Relaxed structures: TaSi3C4

One point defect at a time was put into TaSi3C4: C-on-Si antisite (site 1 of 3); C interstitial. The perfect cell has 32 atoms. Its lattice was held, and the atoms relaxed.

TaSi3C4 (P3m1), relaxed in PBE (VASP):
{"group": "P3m1", "cell": {"a": 3.165, "c": 10.619}, "sites": [["C", "1a", 0, 0, 0.0197], ["C", "1a", 0, 0, 0.4934], ["C", "1b", "1/3", "2/3", 0.7283], ["C", "1c", "2/3", "1/3", 0.2567], ["Si", "1a", 0, 0, 0.3115], ["Si", "1b", "1/3", "2/3", 0.5499], ["Si", "1c", "2/3", "1/3", 0.0736], ["Ta", "1a", 0, 0, 0.8149]]}

A neutral C-on-Si antisite (site 1 of 3) in TaSi3C4 (P3m1), 32-atom cell, relaxed in PBE (VASP):
{"group": "P3m1", "cell": {"a": 6.329, "c": 10.619}, "sites": [["C", "1a", 0, 0, 0.7615], ["C", "1a", 0, 0, 0.916], ["C", "1b", "1/3", "2/3", 0.28], ["C", "1c", "2/3", "1/3", 0.5016], ["C", "1c", "2/3", "1/3", 0.9856], ["C", "3d", 0.1469, 0.2939, 0.9724], ["C", "3d", 0.1648, 0.3296, 0.5108], ["C", "3d", 0.3191, 0.1596, 0.2671], ["C", "3d", 0.5011, 0.0021, 0.7445], ["Si", "1b", "1/3", "2/3", 0.4564], ["Si", "1c", "2/3", "1/3", 0.6866], ["Si", "3d", 0.1651, 0.3302, 0.6941], ["Si", "3d", 0.3292, 0.1646, 0.4487], ["Si", "3d", 0.5021, 0.0042, 0.9284], ["Ta", "1c", "2/3", "1/3", 0.1918], ["Ta", "3d", 0.1747, 0.3495, 0.1768]]}

A neutral C interstitial in TaSi3C4 (P3m1), 32-atom cell, relaxed in PBE (VASP):
33
Lattice="6.329 0 0 -3.1645 5.4811 0 0 0 10.6193" pbc="T T T"
C 1.582 1.49 0.685
Ta 0.07 0.215 1.765
Ta 3.095 0.215 1.765
Ta -1.582 2.782 2.021
Ta 1.582 2.848 2.134
C -1.582 4.658 2.794
C 1.582 4.836 2.798
C -0.037 1.928 2.993
C 3.202 1.928 2.993
Si -1.582 4.57 4.717
Si 1.582 4.602 4.684
Si -0.013 1.83 4.822
Si 3.177 1.83 4.822
C -0.004 5.462 5.343
C 3.169 5.462 5.343
C -1.582 2.753 5.392
C 1.582 2.752 5.357
Si 0.007 5.415 7.246
Si 3.157 5.415 7.246
Si 1.582 2.699 7.263
Si 4.747 2.698 7.266
C 1.582 0.861 7.829
C 4.747 0.862 7.81
C 0 3.583 7.858
C 3.165 3.583 7.858
Si 1.582 0.551 9.686
Si 4.747 0.786 9.713
Si -0.009 3.511 9.768
Si 3.174 3.511 9.768
C 0.058 5.303 10.239
C 3.106 5.303 10.239
C 4.747 2.595 10.4
C 1.582 2.735 10.453
